Relaxed structures: HfNBr

In a sheet of HfNBr, one Br atom in 8 was replaced by S or Se. All runs used one cell of 24 atoms, in which the atoms and the in-plane lattice relaxed.

A sheet of HfNBr, relaxed in PBEsol (VASP):
24
Lattice="7.1676 0 0 -3.5838 6.2073 0 0 0 19.532" pbc="T T F"
Br 0 2.069 6.524
Br 3.584 2.069 6.524
Br -1.792 5.173 6.524
Br 1.792 5.173 6.524
Hf 1.792 1.035 8.483
Hf 5.376 1.035 8.483
Hf 0 4.138 8.483
Hf 3.584 4.138 8.483
N 0 0 8.908
N 3.584 0 8.908
N -1.792 3.104 8.908
N 1.792 3.104 8.908
N 1.792 1.035 10.624
N 5.376 1.035 10.624
N 0 4.138 10.624
N 3.584 4.138 10.624
Hf 0 0 11.049
Hf 3.584 0 11.049
Hf -1.792 3.104 11.049
Hf 1.792 3.104 11.049
Br 0 2.069 13.008
Br 3.584 2.069 13.008
Br -1.792 5.173 13.008
Br 1.792 5.173 13.008

S substituting for Br in a sheet of HfNBr, 1 in 8, spin-polarized, relaxed in PBEsol (VASP):
24
Lattice="7.1531 0 0 -3.5765 6.1947 0 0 0 19.532" pbc="T T F"
Br 3.577 2.073 6.5
Br -1.795 5.158 6.5
Br 1.795 5.158 6.5
S 0 2.065 6.774
Hf 1.757 1.051 8.44
Hf 5.396 1.051 8.44
Hf 0 4.093 8.44
Hf 3.577 4.13 8.456
N 3.577 0 8.882
N 1.818 3.115 8.921
N 5.335 3.115 8.921
N 3.577 6.16 8.921
N 1.779 1.038 10.614
N 5.374 1.038 10.614
N 0 4.119 10.614
N 3.577 4.13 10.646
Hf 3.577 0 11.001
Hf 0 0.001 11.052
Hf -1.788 3.097 11.052
Hf 1.788 3.097 11.052
Br 0 2.065 13.02
Br 3.577 2.059 13.006
Br -1.784 5.165 13.006
Br 1.784 5.165 13.006

Se substituting for Br in a sheet of HfNBr, 1 in 8, spin-polarized, relaxed in PBEsol (VASP):
24
Lattice="7.1523 0 0 -3.5761 6.194 0 0 0 19.532" pbc="T T F"
Se 0 2.065 6.534
Br 3.576 2.073 6.503
Br -1.795 5.158 6.503
Br 1.795 5.158 6.503
Hf 1.772 1.042 8.467
Hf 5.38 1.042 8.467
Hf 0 4.111 8.467
Hf 3.576 4.129 8.483
N 3.576 0 8.899
N 1.803 3.105 8.918
N 5.35 3.105 8.918
N 3.576 6.177 8.918
N 1.783 1.035 10.627
N 5.37 1.035 10.627
N 0 4.123 10.627
N 3.576 4.129 10.64
Hf 3.576 0 11.033
Hf 0 0 11.059
Hf -1.788 3.097 11.059
Hf 1.788 3.097 11.059
Br 0 2.065 13.025
Br 3.576 2.062 13.016
Br -1.786 5.163 13.016
Br 1.786 5.163 13.016
